Relaxed structures: TiZrPTe2

In a sheet of TiZrPTe2, every Zr atom was replaced by Sn or Hf. Each began in the structure of TiZrPTe2, and the atoms and the in-plane lattice relaxed within its symmetry.

A sheet of TiSnPTe2, relaxed in PBE (VASP):
10
Lattice="0 -7.1892 0 3.7727 0 0 0 0 19.5644" pbc="T T F"
Te 0 -4.186 6.588
Te 1.886 -1.347 6.777
Sn 1.886 -5.939 8.1
Ti 0 -2.3 8.701
P 1.886 -3.595 9.782
P 0 0 9.782
Ti 0 -4.889 10.863
Sn 1.886 -1.251 11.465
Te 1.886 -5.842 12.787
Te 0 -3.004 12.977

A sheet of TiHfPTe2, relaxed in PBE (VASP):
10
Lattice="0 -6.4753 0 3.7312 0 0 0 0 19.5887" pbc="T T F"
Te 0 -4.235 6.526
Te 1.866 -1.155 6.604
Hf 1.866 -5.392 8.378
Ti 0 -2.164 8.468
P 1.866 -3.238 9.794
P 0 0 9.794
Ti 0 -4.311 11.121
Hf 1.866 -1.083 11.211
Te 1.866 -5.32 12.984
Te 0 -2.24 13.063
